Relaxed structures: TiFe2Ir

One point defect at a time was put into TiFe2Ir: Ti vacancy; Ir-on-Fe antisite (next to 4 Fe and 4 Ir); Fe vacancy (next to 4 Fe and 4 Ti). The perfect cell has 32 atoms. Its lattice was held, and the atoms relaxed.

TiFe2Ir (F-43m), spin-polarized, relaxed in PBEsol:
{"group": "F-43m", "cell": {"a": 5.912}, "sites": [["Fe", "4b", 0, 0, 0.5], ["Fe", "4d", 0.25, 0.25, 0.75], ["Ir", "4c", 0.25, 0.25, 0.25], ["Ti", "4a", 0, 0, 0]]}

A neutral Ti vacancy in TiFe2Ir (F-43m), 32-atom cell, spin-polarized, relaxed in PBEsol:
{"group": "F-43m", "cell": {"a": 11.823}, "sites": [["Fe", "4c", 0.25, 0.25, 0.25], ["Fe", "4d", 0.25, 0.25, 0.75], ["Fe", "16e", 0.1209, 0.1209, 0.1209], ["Fe", "16e", 0.1246, 0.1246, 0.6246], ["Fe", "24f", 0, 0, 0.2475], ["Ir", "16e", 0.1225, 0.1225, 0.8775], ["Ir", "16e", 0.1252, 0.1252, 0.3748], ["Ti", "4b", 0, 0, 0.5], ["Ti", "24g", 0.0015, 0.25, 0.75]]}

A neutral Ir-on-Fe antisite (next to 4 Fe and 4 Ir) in TiFe2Ir (F-43m), 32-atom cell, spin-polarized, relaxed in PBEsol:
{"group": "F-43m", "cell": {"a": 11.823}, "sites": [["Fe", "4c", 0.25, 0.25, 0.25], ["Fe", "16e", 0.1231, 0.1231, 0.6231], ["Fe", "16e", 0.1257, 0.1257, 0.1257], ["Fe", "24f", 0, 0, 0.2515], ["Ir", "4d", 0.25, 0.25, 0.75], ["Ir", "16e", 0.1206, 0.1206, 0.8794], ["Ir", "16e", 0.1255, 0.1255, 0.3745], ["Ti", "4a", 0, 0, 0], ["Ti", "4b", 0, 0, 0.5], ["Ti", "24g", 0.003, 0.25, 0.75]]}

A neutral Fe vacancy (next to 4 Fe and 4 Ti) in TiFe2Ir (F-43m), 32-atom cell, spin-polarized, relaxed in PBEsol:
{"group": "F-43m", "cell": {"a": 11.823}, "sites": [["Fe", "4c", 0.25, 0.25, 0.25], ["Fe", "16e", 0.1241, 0.1241, 0.3759], ["Fe", "16e", 0.1251, 0.1251, 0.8749], ["Fe", "24f", 0, 0, 0.2506], ["Ir", "4a", 0, 0, 0], ["Ir", "4b", 0, 0, 0.5], ["Ir", "24g", 0.0018, 0.25, 0.25], ["Ti", "16e", 0.1247, 0.1247, 0.1247], ["Ti", "16e", 0.1294, 0.1294, 0.6294]]}
